Hexagonal Sn4Si2TeSe from first principles

This crystal was modelled from Zr4C2TeSe (P-6m2) by replacing Zr by Sn, then replacing C by Si.

Method
Our DFT code relaxed the cell in r2SCAN, with our DFT code's soft PAW datasets, plane waves to 500 eV, Gaussian smearing of 0.1 eV. A copy was also relaxed with PBEsol (our DFT code), the machine-learned potential PET-MAD-S 1.6 and MS1 (VASP).

Computing times, on virtual CPUs of a shared AMD EPYC server
Method | k-points | One run
r2SCAN (our DFT code) | 11×11×3 | 74 s on 1 CPU
r2SCAN (VASP) | 11×11×3 | not given
PBEsol (our DFT code) | 11×11×3 | 39 s on 1 CPU
SCAN (VASP) | 11×11×3 | not given
MS1 (VASP) | 11×11×3 | not given
HSE06 (our DFT code) | 9×9×3 | 76 s on 8 CPUs
HSE12 (our DFT code) | 9×9×3 | 82 s on 8 CPUs
PET-MAD-S 1.6 | n/a | under 1 s on 1 CPU
One run is the wall time to compute the 8-atom cell from scratch, at fixed geometry with those k-points, plus any analysis of its bands, orbitals and charges, which differs between methods.

MS1 is a meta-GGA “made simple”, with one fitted parameter. The density of states is a broadened average over interpolated bands, and can be 20% or more from the value at the Fermi level itself.

Structure
The crystal is hexagonal (P-6m2). Its primitive cell in fractional coordinates:
a, b, c = 4.075, 4.075, 13.93 Å; α, β, γ = 90°, 90°, 120°
Si 0.6667 0.3333 0.2554
Si 0.6667 0.3333 0.7446
Se 0.3333 0.6667 0.5
Sn 0 0 0.3612
Sn 0 0 0.6388
Sn 0.3333 0.6667 0.1513
Sn 0.3333 0.6667 0.8487
Te 0 0 0

Stability
At 0 K, PBEsol finds no imaginary vibration at the zone centre, though PET-MAD-S 1.6 finds it unstable, with imaginary vibration at the zone centre (down to 37i cm⁻¹). In r2SCAN it is unstable against its elements.

Properties
Property | r2SCAN | PBEsol | PET-MAD-S 1.6 | MS1
Formation energy (eV/atom) | 0.085 | −0.011 | 0.119 | 0.134
Volume per atom (Å³) | 25.04 | 24.41 | 25.23 | 24.69
Density of states at E_F (states/eV per atom) | 0.36 | 0.42 | n/a | 0.39
Highest phonon at Γ (cm⁻¹) | n/a | 237 | 227 | n/a

It has no band gap in r2SCAN. It has none in HSE06 or HSE12 either.